Monoclinic Sn2ZnS2Se from first principles

Sn2ZnS2Se was built from Cd2ZnS2Se (Cm; itself made from CdS by substitution) by replacing Cd by Sn.

Method
Structure relaxed by LDA in the program VASP.

Computing times, on virtual CPUs of a shared server
Method | k-points | One run
LDA (VASP) | 7×5×7 | 3.4 min on 1 CPU
One run is the wall time to compute the 6-atom cell from scratch, at fixed geometry with those k-points, plus any analysis of its bands, orbitals and charges, which differs between methods.

An atom moved by 1.2 Å as the cell relaxed, so its bonds may not be those that it was built with. The cell's proportions changed by 90% as it relaxed. The formation energy's elemental references include the S8 molecule.

Structure
data_Sn2ZnS2Se
_symmetry_space_group_name_H-M 'Cm'
_symmetry_Int_Tables_number 8
_cell_length_a 15.664
_cell_length_b 3.95
_cell_length_c 4.391
_cell_angle_alpha 90
_cell_angle_beta 90.96
_cell_angle_gamma 90
loop_
_atom_site_label
_atom_site_fract_x
_atom_site_fract_y
_atom_site_fract_z
S1 0.501 0 0.2813
S2 0.1413 0 0.8292
Zn1 0.0035 0 0.9897
Se1 0.8558 0 0.8178
Sn1 0.3366 0 0.3842
Sn2 0.6618 0 0.4477

Zn has 3 S at 2.28 to 2.35 and 1 Se at 2.42 Å.

Properties
Property | LDA
Band gap (eV) | 0.18
Formation energy (eV/atom) | −0.543
Volume per atom (Å³) | 22.64

The machine-learned potential PET-MAD-S 1.6 has no result, as it relaxes the crystal to another structure.